Crystal record: Sr3Mg2Gd2Sb6 (Pbam)

The starting structure is that of Sr5In2Sb6 (Pbam), with the Sr on one of its sites replaced by Gd, and In replaced by Mg.

VASP relaxed the atoms and the lattice in PBE+U, with PBE PAW potentials (Mg, Sr_sv, Sb, Gd), a 520 eV cutoff, Gaussian smearing of 0.1 eV, U = 6 eV on Gd f and 2×2×6 k-points along the computed cell's own vectors. The spins are collinear and spin–orbit coupling is left out, so no moment has an orbital part. An atom's moment is the part within a sphere round it, so the atoms' moments needn't add up to the cell's. In a test, a search of spin orders like the one below ended with antiparallel spins for three in four known antiferromagnets, and with parallel ones for seven in eight ferromagnets.

Computing times, on virtual CPUs of a shared server
Method | k-points | Work | Runs | Total CPU time
PBE+U (VASP) | 2×2×6 | 1 cell of 26 atoms, relaxed | 5 | 20 h
A total includes any relaxation, mostly from another method's geometry, and further runs for band edges, spin states, other properties or references, whose cells and meshes can differ.

The PBE+U formation energy is against the pure elements, each relaxed by the same method, and has no fitted corrections. In a test on known compounds, such values lay typically 0.05 eV per atom from measured enthalpies, and over 0.18 in one case of ten. It doesn't show whether the crystal is stable against other compounds.

The crystal is orthorhombic, Pbam (No. 55), with a = 12.343 Å, b = 14.912 Å, c = 4.566 Å. These and the sites are of the conventional cell, and the computed one has 26 atoms.

Element | Site | Position | Spin moment in PBE+U (μB)
Mg | 4g | 0.1665, 0.2228, 0 | 0.00
Sr | 4h | 0.4115, 0.2427, 1/2 | 0.00
Sr | 2d | 0, 1/2, 1/2 | 0.00
Sb | 4g | 0.3281, 0.0865, 0 | −0.03
Sb | 4h | 0.1701, 0.3332, 1/2 | −0.02
Sb | 4g | 0.4709, 0.4063, 0 | −0.03
Gd | 4h | 0.1733, 0.0093, 1/2 | 6.92

Property | Method and value
Net spin moment of the 26-atom cell | PBE+U gives 28.17 μB
Formation energy | PBE+U gives −0.821 eV/atom
Volume | PBE+U gives 32.33 Å³ per atom

In PBE+U the state given has parallel spins, and no gap or one of under 0.1 eV. Its spins started with sizes of 7 μB on Gd. The crystal was first relaxed from a start with parallel spins, and two other patterns of signs were then tried at that geometry. The first state is the one given. The nearest other had antiparallel spins that cancel, and lay within 1 meV per atom of Gd of it, above or below. So small a difference leaves the true order open. The relaxation kept the symmetry of the atoms and their starting spins. Any distortions of under 0.02 Å were then averaged out.